Crystal record: ZrFeBC (P4mm)

This crystal was derived from ScCoBC (P4mm; itself made from ScCoC2 by substitution) by replacing Co by Fe, then replacing Sc by Zr.

The DFT code relaxed the cell in PBEsol, with the DFT code's soft PAW datasets, plane waves to 420 eV, Gaussian smearing of 0.1 eV. A copy was also relaxed with the machine-learned potential MACE-MPA-0.

Computing times, on virtual CPUs of a shared Intel Xeon (Granite Rapids) server
Method | k-points | One run
PBEsol | 10×10×5 | 85 s on 2 CPUs
MACE-MPA-0 | n/a | under 1 s on 1 CPU
One run is the wall time to compute the 8-atom cell from scratch, at fixed geometry with those k-points, plus any analysis of its bands, orbitals and charges, which differs between methods.

The density of states is a broadened average over interpolated bands, and can be 20% or more from the value at the Fermi level itself. The formation energy's elemental references include diamond-cubic C. The spins were started parallel, and another order may lie lower.

Property | PBEsol | MACE-MPA-0
Formation energy (eV/atom) | −0.426 | −0.364
Spin moment per atom (μB) | 0.23 | n/a
Volume per atom (Å³) | 10.56 | 10.92
Bulk modulus (GPa) | n/a | 194
Density of states at E_F (states/eV per atom) | 0.45 | n/a

It has no band gap in PBEsol, and the states at the Fermi level are mainly Fe d.

At 0 K, MACE-MPA-0 finds no imaginary vibration in a supercell of 32 atoms.

data_ZrFeBC
_symmetry_space_group_name_H-M 'P4mm'
_symmetry_Int_Tables_number 99
_cell_length_a 3.365
_cell_length_b 3.365
_cell_length_c 7.46
_cell_angle_alpha 90
_cell_angle_beta 90
_cell_angle_gamma 90
loop_
_atom_site_label
_atom_site_fract_x
_atom_site_fract_y
_atom_site_fract_z
B1 0.5 0.5 0.3661
B2 0.5 0.5 0.1451
C1 0 0 0.8442
C2 0 0 0.6474
Zr1 0.5 0.5 0.6716
Zr2 0 0 0.3474
Fe1 0 0.5 0.9891